Relaxed structures: Ti2CSn

In Ti2CSn, every Sn atom was replaced by Ga, Ge or Cd. Each began in the structure of Ti2CSn, and the atoms and the lattice relaxed within its symmetry.

Ti2CGa (P63/mmc), relaxed in PBE (VASP):
{"group": "P6_3/mmc", "cell": {"a": 3.079, "c": 13.457}, "sites": [["C", "2a", 0, 0, 0], ["Ga", "2d", "1/3", "2/3", 0.75], ["Ti", "4f", "1/3", "2/3", 0.0848]]}

Ti2CGe (P63/mmc), relaxed in r2SCAN (VASP):
{"group": "P6_3/mmc", "cell": {"a": 3.088, "c": 12.906}, "sites": [["C", "2a", 0, 0, 0], ["Ge", "2d", "1/3", "2/3", 0.75], ["Ti", "4f", "1/3", "2/3", 0.0896]]}

Ti2CCd (P63/mmc), relaxed in PBE (VASP):
{"group": "P6_3/mmc", "cell": {"a": 3.103, "c": 14.553}, "sites": [["C", "2a", 0, 0, 0], ["Cd", "2d", "1/3", "2/3", 0.75], ["Ti", "4f", "1/3", "2/3", 0.0774]]}

Ti2CGe (P63/mmc), held on the lattice of Ti2CSn, relaxed in r2SCAN (VASP):
{"group": "P6_3/mmc", "cell": {"a": 3.169, "c": 13.727}, "sites": [["C", "2a", 0, 0, 0], ["Ge", "2d", "1/3", "2/3", 0.75], ["Ti", "4f", "1/3", "2/3", 0.0853]]}

Ti2CGe (P63/mmc), held on the lattice of Ti2CSn, relaxed in PBE (VASP):
{"group": "P6_3/mmc", "cell": {"a": 3.176, "c": 13.799}, "sites": [["C", "2a", 0, 0, 0], ["Ge", "2d", "1/3", "2/3", 0.75], ["Ti", "4f", "1/3", "2/3", 0.0844]]}
